Relaxed structures: MgZr3Pt2PdAl2

One point defect at a time was put into MgZr3Pt2PdAl2: Al vacancy; Mg-on-Pt antisite; Al-on-Pt antisite. The perfect cell has 27 atoms. Its lattice was held, and the atoms relaxed.

MgZr3Pt2PdAl2 (Cm), relaxed in r2SCAN:
{"group": "Cm", "cell": {"a": 7.196, "b": 12.412, "c": 3.654, "beta": 90.0}, "sites": [["Al", "4b", 0.3806, 0.1276, 0.9999], ["Mg", "2a", 0.0042, 0, 0], ["Pd", "2a", 0.2682, 0, 0.4998], ["Pt", "4b", 0.2502, 0.3309, 0.0002], ["Zr", "2a", 0.162, 0.5, 0.4997], ["Zr", "4b", 0.0476, 0.2063, 0.5001]]}

MgZr3Pt2PdAl2 (Cm), relaxed in PBEsol:
{"group": "Cm", "cell": {"a": 7.171, "b": 12.377, "c": 3.606, "beta": 90.0}, "sites": [["Al", "4b", 0.3815, 0.1287, 0], ["Mg", "2a", 0.0018, 0, 0], ["Pd", "2a", 0.2678, 0, 0.4999], ["Pt", "4b", 0.2503, 0.331, 0.0001], ["Zr", "2a", 0.1596, 0.5, 0.4998], ["Zr", "4b", 0.0491, 0.2052, 0.5001]]}

A neutral Al vacancy in MgZr3Pt2PdAl2 (Cm), 27-atom cell, relaxed in r2SCAN:
26
Lattice="-3.6537 -6.2061 -3.598 3.6537 -6.2061 3.598 -3.6537 0 7.196" pbc="T T T"
Zr -1.873 -6.155 -1.168
Zr -1.852 -9.92 -0.343
Zr -1.857 -2.595 -0.349
Al -3.613 -7.863 0.899
Al -0.166 -7.715 0.91
Al -0.029 -4.647 0.864
Pd -5.267 -6.064 1.587
Pd -2.05 -6.01 1.569
Pt -0.002 -10.305 1.709
Pt 0.039 -2.103 1.784
Zr -1.849 -3.604 3.21
Zr -1.787 -8.932 3.346
Mg -7.2 -6.236 3.484
Mg -0.139 -6.231 3.493
Mg -3.626 -6.262 3.626
Al -3.534 -1.512 4.515
Pt 0.015 -8.221 5.42
Pt -0.05 -4.185 5.388
Pt -3.605 -4.096 5.398
Pt -3.714 -8.335 5.454
Zr 1.887 -6.184 5.998
Zr -1.846 -6.245 6.102
Zr -1.783 -9.788 6.856
Zr -1.782 -2.597 6.871
Al 0.026 -4.685 8.091
Pd -1.84 -6.261 8.892

A neutral Al vacancy in MgZr3Pt2PdAl2 (Cm), 27-atom cell, relaxed in PBEsol:
26
Lattice="-3.6061 -6.1887 -3.5857 3.6061 -6.1887 3.5857 -3.6061 0 7.1713" pbc="T T T"
Zr -1.84 -6.117 -1.152
Zr -1.82 -2.578 -0.35
Zr -1.835 -9.93 -0.322
Al -3.554 -7.851 0.885
Al -0.207 -7.703 0.917
Al -0.004 -4.624 0.861
Pd -2.075 -5.923 1.53
Pd -5.162 -6.002 1.556
Pt 0.018 -10.284 1.709
Pt 0.072 -2.096 1.776
Zr -1.823 -3.585 3.165
Zr -1.759 -8.949 3.343
Mg -7.08 -6.216 3.477
Mg -0.182 -6.224 3.482
Mg -3.567 -6.244 3.63
Al -3.463 -1.509 4.498
Pt -3.694 -8.319 5.447
Pt 0.015 -8.201 5.398
Pt -0.095 -4.19 5.366
Pt -3.529 -4.084 5.382
Zr 1.864 -6.155 5.97
Zr -1.833 -6.257 6.112
Zr -1.752 -9.759 6.82
Zr -1.748 -2.567 6.837
Al -0.002 -4.672 8.066
Pd -1.823 -6.271 8.883

A neutral Mg-on-Pt antisite in MgZr3Pt2PdAl2 (Cm), 27-atom cell, relaxed in r2SCAN:
27
Lattice="-3.6537 -6.2061 -3.598 3.6537 -6.2061 3.598 -3.6537 0 7.196" pbc="T T T"
Zr -1.766 -6.34 -1.116
Zr -1.845 -9.746 -0.538
Zr -1.87 -2.564 -0.263
Mg -0.049 -0.079 -0.031
Al -0.054 -4.62 0.829
Al -3.627 -7.797 0.887
Al 0.11 -7.716 0.883
Al -3.725 -4.686 0.912
Pd -5.563 -6.348 1.698
Pd -1.82 -6.165 1.731
Mg -0.089 -10.375 1.772
Pt -0.099 -2.112 1.83
Zr -1.813 -8.588 3.264
Zr -1.852 -3.672 3.383
Mg 0.135 -6.146 3.532
Mg -3.727 -6.208 3.573
Al -3.494 -10.75 4.409
Pt -3.509 -8.27 5.403
Pt -0.053 -8.287 5.411
Pt -3.84 -4.137 5.415
Pt 0.26 -4.084 5.377
Zr -1.791 -6.032 5.949
Zr 1.7 -6.355 6.131
Zr -1.795 -9.905 6.792
Zr -1.812 -2.677 6.775
Al -0.13 -7.877 8.103
Pd -1.729 -6.031 8.755

A neutral Mg-on-Pt antisite in MgZr3Pt2PdAl2 (Cm), 27-atom cell, relaxed in PBEsol:
27
Lattice="-3.6061 -6.1887 -3.5857 3.6061 -6.1887 3.5857 -3.6061 0 7.1713" pbc="T T T"
Zr -1.744 -6.333 -1.103
Zr -1.819 -9.724 -0.555
Zr -1.849 -2.539 -0.275
Mg -0.047 -0.079 -0.017
Al -0.068 -4.593 0.823
Al -3.578 -7.792 0.88
Al 0.114 -7.709 0.875
Al -3.666 -4.655 0.904
Pd -5.484 -6.322 1.694
Pd -1.798 -6.156 1.724
Mg -0.09 -10.352 1.763
Pt -0.104 -2.103 1.822
Zr -1.785 -8.554 3.242
Zr -1.829 -3.671 3.368
Mg 0.131 -6.126 3.538
Mg -3.676 -6.195 3.577
Al -3.444 -10.711 4.384
Pt -0.058 -8.264 5.393
Pt -3.45 -8.247 5.388
Pt -3.795 -4.127 5.397
Pt 0.262 -4.073 5.356
Zr -1.769 -6.006 5.945
Zr 1.68 -6.341 6.125
Zr -1.792 -2.662 6.745
Zr -1.768 -9.894 6.762
Al -0.134 -7.858 8.068
Pd -1.712 -6.01 8.731

A neutral Al-on-Pt antisite in MgZr3Pt2PdAl2 (Cm), 27-atom cell, relaxed in r2SCAN:
27
Lattice="-3.6537 -6.2061 -3.598 3.6537 -6.2061 3.598 -3.6537 0 7.196" pbc="T T T"
Zr -1.799 -6.31 -1.151
Zr -1.86 -9.78 -0.502
Zr -1.856 -2.542 -0.313
Al -0.062 -4.607 0.83
Al -3.625 -7.792 0.875
Al 0.046 -7.768 0.872
Al -3.687 -4.662 0.861
Pd -5.506 -6.292 1.708
Pd -1.824 -6.179 1.705
Al -0.059 -10.348 1.766
Pt -0.107 -2.112 1.814
Zr -1.818 -8.646 3.285
Zr -1.837 -3.668 3.377
Mg 0.082 -6.173 3.548
Mg -3.686 -6.215 3.585
Mg 3.609 -6.24 3.565
Al -3.551 -10.797 4.448
Pt -3.539 -8.291 5.407
Pt -0.008 -8.298 5.407
Pt -3.796 -4.127 5.41
Pt 0.207 -4.092 5.388
Zr -1.794 -6.065 5.987
Zr 1.743 -6.295 6.109
Zr -1.785 -9.888 6.807
Zr -1.808 -2.65 6.799
Al -0.071 -7.829 8.085
Pd -1.801 -6.106 8.79

A neutral Al-on-Pt antisite in MgZr3Pt2PdAl2 (Cm), 27-atom cell, relaxed in PBEsol:
27
Lattice="-3.6061 -6.1887 -3.5857 3.6061 -6.1887 3.5857 -3.6061 0 7.1713" pbc="T T T"
Zr -1.779 -6.296 -1.131
Zr -1.834 -9.766 -0.519
Zr -1.836 -2.517 -0.321
Al -0.073 -4.584 0.821
Al -3.572 -7.79 0.869
Al 0.046 -7.756 0.862
Al -3.633 -4.631 0.858
Pd -5.429 -6.273 1.7
Pd -1.803 -6.166 1.706
Al -0.064 -10.322 1.758
Pt -0.107 -2.108 1.805
Zr -1.791 -8.605 3.268
Zr -1.812 -3.671 3.366
Mg -3.644 -6.197 3.589
Mg 0.083 -6.152 3.557
Mg 3.566 -6.225 3.566
Al -3.498 -10.756 4.419
Pt -3.493 -8.264 5.387
Pt -0.007 -8.274 5.39
Pt -3.759 -4.115 5.391
Pt 0.222 -4.081 5.368
Zr -1.773 -6.04 5.978
Zr 1.727 -6.283 6.104
Zr -1.765 -9.87 6.772
Zr -1.786 -2.639 6.764
Al -0.075 -7.817 8.051
Pd -1.779 -6.086 8.761
